Relaxed structures: MgNbRuAl

Films of MgNbRuAl with (110) faces were cut to different thicknesses. Each has the bulk's composition, and bare surfaces. The in-plane lattice was held at the bulk's, and all atoms relaxed.

The (110) surface of MgNbRuAl (F-43m), 4.4 Å film, relaxed in r2SCAN:
8
Lattice="6.2797 0 0 0 4.4404 0 0 0 15.211" pbc="T T F"
Mg 2.931 2.22 5.981
Nb 4.929 0 6.49
Al 1.395 0 6.795
Ru 0.165 2.22 6.878
Ru 3.305 0 8.333
Al 4.534 2.22 8.416
Nb 1.789 2.22 8.721
Mg 6.071 0 9.23

The (110) surface of MgNbRuAl (F-43m), 4.4 Å film, relaxed in PBEsol:
8
Lattice="6.2537 0 0 0 4.422 0 0 0 15.211" pbc="T T F"
Mg 2.931 2.211 5.963
Nb 4.917 0 6.521
Al 1.386 0 6.777
Ru 0.146 2.211 6.87
Ru 3.273 0 8.341
Al 4.513 2.211 8.434
Nb 1.79 2.211 8.69
Mg 6.058 0 9.248

The (110) surface of MgNbRuAl (F-43m), 8.8 Å film, relaxed in r2SCAN:
16
Lattice="6.2797 0 0 0 4.4404 0 0 0 19.633" pbc="T T F"
Mg 2.973 2.22 5.682
Al 1.536 0 6.549
Nb 4.686 0 6.652
Ru 6.277 2.22 6.65
Nb 1.673 2.22 8.566
Al 4.704 2.22 8.615
Ru 3.223 0 8.727
Mg 0.046 0 8.815
Mg 3.186 2.22 10.818
Ru 0.083 2.22 10.906
Al 1.565 0 11.018
Nb 4.813 0 11.067
Ru 3.137 0 12.983
Nb 1.546 2.22 12.981
Al 4.676 2.22 13.084
Mg 6.112 0 13.951

The (110) surface of MgNbRuAl (F-43m), 8.8 Å film, relaxed in PBEsol:
16
Lattice="6.2537 0 0 0 4.422 0 0 0 19.633" pbc="T T F"
Mg 2.983 2.211 5.656
Al 1.527 0 6.55
Nb 4.661 0 6.679
Ru 6.241 2.211 6.67
Nb 1.675 2.211 8.554
Al 4.675 2.211 8.614
Ru 3.206 0 8.747
Mg 0.048 0 8.821
Mg 3.175 2.211 10.812
Ru 0.079 2.211 10.886
Al 1.548 0 11.019
Nb 4.802 0 11.079
Ru 3.114 0 12.963
Nb 1.534 2.211 12.954
Al 4.653 2.211 13.083
Mg 6.109 0 13.977

The (110) surface of MgNbRuAl (F-43m), 13.3 Å film, relaxed in r2SCAN:
24
Lattice="6.2797 0 0 0 4.4404 0 0 0 24.055" pbc="T T F"
Mg 2.97 2.22 5.651
Al 1.532 0 6.515
Nb 4.658 0 6.637
Ru 6.274 2.22 6.639
Nb 1.656 2.22 8.572
Al 4.7 2.22 8.633
Ru 3.197 0 8.715
Mg 0.044 0 8.773
Nb 4.737 0 10.95
Ru 0.03 2.22 10.913
Mg 3.151 2.22 10.861
Al 1.589 0 10.959
Ru 3.17 0 13.142
Nb 1.597 2.22 13.105
Al 4.729 2.22 13.096
Mg 0.011 0 13.194
Ru 0.057 2.22 15.34
Mg 3.183 2.22 15.282
Al 1.56 0 15.422
Nb 4.796 0 15.483
Ru 3.134 0 17.416
Nb 1.518 2.22 17.418
Al 4.672 2.22 17.54
Mg 6.109 0 18.404

The (110) surface of MgNbRuAl (F-43m), 13.3 Å film, relaxed in PBEsol:
24
Lattice="6.2537 0 0 0 4.422 0 0 0 24.055" pbc="T T F"
Mg 2.976 2.211 5.663
Al 1.516 0 6.533
Nb 4.645 0 6.662
Ru 6.242 2.211 6.666
Nb 1.654 2.211 8.577
Al 4.669 2.211 8.64
Ru 3.184 0 8.734
Mg 0.046 0 8.792
Ru 0.03 2.211 10.914
Mg 3.135 2.211 10.862
Al 1.582 0 10.967
Nb 4.716 0 10.958
Ru 3.157 0 13.141
Nb 1.59 2.211 13.097
Al 4.709 2.211 13.088
Mg 0.008 0 13.193
Ru 0.057 2.211 15.321
Mg 3.173 2.211 15.263
Al 1.542 0 15.414
Nb 4.781 0 15.478
Ru 3.115 0 17.389
Nb 1.518 2.211 17.393
Al 4.643 2.211 17.521
Mg 6.103 0 18.392

The (110) surface of MgNbRuAl (F-43m), 17.7 Å film, relaxed in r2SCAN:
32
Lattice="6.2797 0 0 0 4.4404 0 0 0 28.477" pbc="T T F"
Mg 2.968 2.22 5.649
Al 1.531 0 6.508
Nb 4.654 0 6.627
Ru 6.27 2.22 6.632
Nb 1.649 2.22 8.571
Al 4.693 2.22 8.629
Ru 3.194 0 8.707
Mg 0.037 0 8.76
Al 1.586 0 10.936
Nb 4.727 0 10.934
Ru 0.02 2.22 10.908
Mg 3.143 2.22 10.867
Mg 0.018 0 13.149
Ru 3.157 0 13.134
Nb 1.586 2.22 13.117
Al 4.724 2.22 13.11
Ru 0.018 2.22 15.343
Mg 3.158 2.22 15.328
Al 1.584 0 15.367
Nb 4.726 0 15.36
Nb 1.587 2.22 17.543
Al 4.726 2.22 17.541
Mg 0.003 0 17.609
Ru 3.16 0 17.569
Mg 3.176 2.22 19.717
Al 1.554 0 19.848
Ru 0.054 2.22 19.77
Nb 4.789 0 19.906
Ru 3.131 0 21.845
Nb 1.514 2.22 21.85
Al 4.671 2.22 21.969
Mg 6.107 0 22.828

The (110) surface of MgNbRuAl (F-43m), 17.7 Å film, relaxed in PBEsol:
32
Lattice="6.2537 0 0 0 4.422 0 0 0 28.477" pbc="T T F"
Mg 2.975 2.211 5.667
Al 1.517 0 6.535
Nb 4.639 0 6.663
Ru 6.239 2.211 6.667
Nb 1.646 2.211 8.588
Al 4.662 2.211 8.646
Ru 3.18 0 8.734
Mg 0.039 0 8.787
Nb 4.707 0 10.949
Ru 0.021 2.211 10.92
Mg 3.128 2.211 10.878
Al 1.58 0 10.952
Ru 3.144 0 13.141
Nb 1.579 2.211 13.12
Al 4.703 2.211 13.112
Mg 0.017 0 13.156
Ru 0.017 2.211 15.336
Mg 3.144 2.211 15.321
Al 1.576 0 15.365
Nb 4.706 0 15.357
Nb 1.58 2.211 17.528
Al 4.707 2.211 17.525
Mg 0.001 0 17.599
Ru 3.148 0 17.557
Ru 0.053 2.211 19.743
Mg 3.166 2.211 19.69
Al 1.535 0 19.831
Nb 4.773 0 19.889
Ru 3.112 0 21.81
Nb 1.512 2.211 21.814
Al 4.644 2.211 21.942
Mg 6.102 0 22.81
